Relaxed structures: In4Ga3P6As

One point defect at a time was put into In4Ga3P6As: P vacancy (site 3 of 6); In vacancy (site 2 of 4); Ga-on-In antisite (site 4 of 4). The perfect cell has 42 atoms. Its lattice was held, and the atoms relaxed.

In4Ga3P6As (Cm), relaxed in PBEsol:
{"group": "Cm", "cell": {"a": 6.998, "b": 4.041, "c": 23.336, "beta": 95.75}, "sites": [["As", "2a", 0.2496, 0.5, 0.2489], ["Ga", "2a", 0.1445, 0, 0.4336], ["Ga", "2a", 0.2146, 0.5, 0.144], ["Ga", "2a", 0.3553, 0.5, 0.5659], ["In", "2a", 0.0013, 0, 0.0039], ["In", "2a", 0.0688, 0.5, 0.7065], ["In", "2a", 0.285, 0, 0.8551], ["In", "2a", 0.4312, 0, 0.2937], ["P", "2a", 0.0378, 0, 0.1136], ["P", "2a", 0.1051, 0.5, 0.8155], ["P", "2a", 0.1784, 0, 0.5353], ["P", "2a", 0.3213, 0, 0.9641], ["P", "2a", 0.389, 0.5, 0.6671], ["P", "2a", 0.4676, 0, 0.403]]}

In4Ga3P6As (Cm), relaxed in r2SCAN:
{"group": "Cm", "cell": {"a": 7.024, "b": 4.058, "c": 23.442, "beta": 95.77}, "sites": [["As", "2a", 0.2496, 0.5, 0.2489], ["Ga", "2a", 0.1445, 0, 0.4337], ["Ga", "2a", 0.2147, 0.5, 0.1443], ["Ga", "2a", 0.3553, 0.5, 0.566], ["In", "2a", 0.0013, 0, 0.004], ["In", "2a", 0.0689, 0.5, 0.7064], ["In", "2a", 0.285, 0, 0.8551], ["In", "2a", 0.4311, 0, 0.2934], ["P", "2a", 0.0379, 0, 0.1137], ["P", "2a", 0.1052, 0.5, 0.8154], ["P", "2a", 0.1784, 0, 0.5352], ["P", "2a", 0.3214, 0, 0.9641], ["P", "2a", 0.3891, 0.5, 0.6669], ["P", "2a", 0.4676, 0, 0.4029]]}

A neutral P vacancy (site 3 of 6) in In4Ga3P6As (Cm), 42-atom cell, relaxed in PBEsol:
41
Lattice="-0.0008 -6.9996 -0.0005 -6.0615 -3.5005 0.0005 -2.0174 -1.1686 -23.2184" pbc="T T T"
P -4.029 -7.01 -22.376
P -6.047 -3.512 -22.377
P -2.003 -3.502 -22.369
In -4.011 -6.973 -19.832
In -6.002 -3.483 -19.833
In -1.958 -3.446 -19.818
P -3.997 -9.304 -18.881
P -1.974 -5.796 -18.933
P -5.993 -5.791 -18.836
In -1.967 -5.695 -16.408
In -4.001 -9.296 -16.328
In -5.876 -5.729 -16.268
P -1.939 -8.084 -15.53
P -6.011 -8.082 -15.407
P -3.88 -4.555 -15.229
Ga -1.966 -7.592 -13.291
Ga -6.036 -8.128 -13.045
Ga -3.755 -4.516 -12.776
P -4.035 -6.95 -12.415
P -5.954 -3.449 -12.408
Ga -2.215 -3.756 -10.481
Ga -4.115 -7.153 -10.073
Ga -6.165 -3.626 -10.072
P -6.225 -6.018 -9.548
P -2.118 -5.96 -9.403
P -4.103 -2.498 -9.435
In -6.166 -5.939 -6.979
In -2.078 -5.875 -6.858
In -4.065 -2.432 -6.888
As -4.147 -4.766 -5.851
As -6.087 -8.235 -5.843
As -2.061 -1.231 -5.84
Ga -6.084 -8.209 -3.392
Ga -4.08 -4.721 -3.397
Ga -2.042 -1.218 -3.389
P -4.062 -7.046 -2.661
P -6.086 -3.541 -2.663
P -2.047 -3.549 -2.671
In -4.034 -7.01 -0.1
In -6.054 -3.509 -0.104
In -2.009 -3.51 -0.103

A neutral P vacancy (site 3 of 6) in In4Ga3P6As (Cm), 42-atom cell, relaxed in r2SCAN:
41
Lattice="-0.0018 -7.0271 -0.0012 -6.0848 -3.5151 0.0012 -2.0214 -1.1757 -23.3225" pbc="T T T"
P -4.042 -7.039 -22.478
P -6.066 -3.528 -22.478
P -2.007 -3.518 -22.473
In -4.019 -7.001 -19.922
In -6.019 -3.498 -19.922
In -1.96 -3.462 -19.911
P -4.004 -9.342 -18.968
P -1.976 -5.819 -19.017
P -6.011 -5.816 -18.924
In -1.963 -5.721 -16.481
In -4.006 -9.332 -16.404
In -5.895 -5.755 -16.343
P -1.939 -8.116 -15.59
P -6.023 -8.118 -15.479
P -3.889 -4.575 -15.31
Ga -1.97 -7.623 -13.353
Ga -6.035 -8.167 -13.112
Ga -3.806 -4.555 -12.846
P -4.036 -6.998 -12.464
P -5.992 -3.468 -12.457
Ga -2.237 -3.775 -10.533
Ga -4.131 -7.177 -10.117
Ga -6.19 -3.635 -10.115
P -6.246 -6.034 -9.579
P -4.125 -2.501 -9.468
P -2.128 -5.982 -9.439
In -6.185 -5.961 -6.997
In -2.087 -5.903 -6.882
In -4.085 -2.441 -6.908
As -6.116 -8.268 -5.867
As -4.159 -4.784 -5.874
As -2.07 -1.24 -5.864
Ga -6.11 -8.242 -3.414
Ga -4.098 -4.739 -3.418
Ga -2.052 -1.223 -3.412
P -4.08 -7.074 -2.675
P -6.111 -3.555 -2.676
P -2.056 -3.562 -2.684
In -4.05 -7.038 -0.103
In -6.077 -3.523 -0.104
In -2.018 -3.523 -0.105

A neutral In vacancy (site 2 of 4) in In4Ga3P6As (Cm), 42-atom cell, spin-polarized, relaxed in PBEsol:
41
Lattice="-0.0008 -6.9996 -0.0005 -6.0615 -3.5005 0.0005 -2.0174 -1.1686 -23.2184" pbc="T T T"
P -6.059 -3.503 -22.463
P -4.04 -7.002 -22.416
P -2.019 -3.502 -22.416
In -4.039 -7.002 -19.874
In -6.058 -3.501 -19.91
In -2.018 -3.501 -19.874
P -6.059 -5.828 -18.936
P -2.012 -5.838 -18.936
P -4.045 -2.338 -18.933
In -6.058 -5.831 -16.383
In -2.015 -5.835 -16.383
In -4.04 -2.336 -16.379
P -6.06 -8.164 -15.444
P -4.036 -4.67 -15.444
P -2.018 -1.167 -15.443
Ga -6.057 -8.168 -13.064
Ga -4.038 -4.666 -13.064
Ga -2.02 -1.169 -13.064
P -4.039 -7.006 -12.347
P -6.054 -3.498 -12.347
P -2.023 -3.498 -12.347
Ga -4.039 -7.036 -9.946
Ga -6.027 -3.483 -9.944
Ga -2.049 -3.482 -9.946
P -6.059 -5.834 -9.273
P -2.018 -5.833 -9.274
P -4.037 -2.333 -9.187
In -6.062 -5.835 -6.688
In -2.021 -5.835 -6.688
As -5.576 -8.448 -5.93
As -2.511 -8.449 -5.934
As -4.042 -4.108 -5.93
Ga -6.021 -8.193 -3.486
Ga -4.043 -4.619 -3.485
Ga -2.064 -1.192 -3.486
P -4.043 -6.965 -2.725
P -6.094 -3.52 -2.725
P -1.991 -3.519 -2.726
In -4.042 -6.983 -0.17
In -2.006 -3.509 -0.171
In -0.017 -0.01 -0.17

A neutral Ga-on-In antisite (site 4 of 4) in In4Ga3P6As (Cm), 42-atom cell, relaxed in PBEsol:
42
Lattice="-0.0008 -6.9996 -0.0005 -6.0615 -3.5005 0.0005 -2.0174 -1.1686 -23.2184" pbc="T T T"
P -4.039 -7.002 -22.38
P -6.059 -3.503 -22.38
P -2.018 -3.502 -22.217
In -4.039 -7.001 -19.853
In -6.059 -3.502 -19.852
Ga -2.018 -3.502 -19.83
P -6.162 -5.894 -19
P -2.019 -5.717 -19.001
P -3.937 -2.394 -19
In -6.079 -5.846 -16.455
In -2.019 -5.812 -16.456
In -4.02 -2.346 -16.456
P -6.046 -8.176 -15.528
P -2.02 -8.151 -15.529
P -4.053 -4.676 -15.528
Ga -6.055 -8.17 -13.17
Ga -2.02 -8.162 -13.171
Ga -4.044 -4.67 -13.17
P -2.019 -3.501 -12.458
P -4.04 -7.001 -12.445
P -6.06 -3.502 -12.445
Ga -4.041 -7 -10.077
Ga -6.06 -3.502 -10.077
Ga -2.018 -3.5 -10.085
P -6.061 -5.835 -9.352
P -2.019 -5.833 -9.36
P -4.038 -2.335 -9.36
In -6.062 -5.835 -6.801
In -2.02 -5.833 -6.813
In -4.039 -2.335 -6.812
As -6.06 -8.172 -5.757
As -2.024 -8.164 -5.758
As -4.037 -4.666 -5.757
Ga -6.061 -8.171 -3.312
Ga -2.024 -8.165 -3.313
Ga -4.038 -4.666 -3.312
P -4.05 -6.995 -2.595
P -6.061 -3.511 -2.595
P -2.012 -3.495 -2.596
In -4.07 -6.984 -0.038
In -6.062 -3.533 -0.038
In -1.993 -3.484 -0.038

A neutral Ga-on-In antisite (site 4 of 4) in In4Ga3P6As (Cm), 42-atom cell, relaxed in r2SCAN:
42
Lattice="-0.0018 -7.0271 -0.0012 -6.0848 -3.5151 0.0012 -2.0214 -1.1757 -23.3225" pbc="T T T"
P -4.051 -7.032 -22.482
P -6.078 -3.519 -22.481
P -2.022 -3.518 -22.315
In -4.052 -7.031 -19.944
In -6.079 -3.519 -19.943
Ga -2.023 -3.517 -19.918
P -6.184 -5.921 -19.084
P -2.024 -5.739 -19.086
P -3.947 -2.407 -19.085
In -6.1 -5.871 -16.526
In -2.025 -5.837 -16.528
In -4.033 -2.357 -16.526
P -6.068 -8.21 -15.594
P -2.026 -8.185 -15.596
P -4.067 -4.696 -15.594
Ga -6.078 -8.205 -13.231
Ga -2.026 -8.196 -13.232
Ga -4.058 -4.69 -13.231
P -4.055 -7.03 -12.498
P -6.081 -3.518 -12.497
P -2.025 -3.516 -12.51
Ga -4.055 -7.029 -10.125
Ga -6.081 -3.518 -10.124
Ga -2.025 -3.515 -10.132
P -6.083 -5.86 -9.392
P -2.026 -5.857 -9.399
P -4.053 -2.346 -9.398
In -6.084 -5.859 -6.827
In -2.027 -5.857 -6.838
In -4.053 -2.345 -6.837
As -6.084 -8.205 -5.784
As -2.032 -8.197 -5.786
As -4.053 -4.685 -5.784
Ga -6.085 -8.203 -3.335
Ga -2.031 -8.198 -3.336
Ga -4.054 -4.685 -3.335
P -4.066 -7.024 -2.609
P -6.084 -3.526 -2.608
P -2.019 -3.509 -2.61
In -4.086 -7.012 -0.039
In -6.085 -3.548 -0.038
In -2.001 -3.498 -0.039
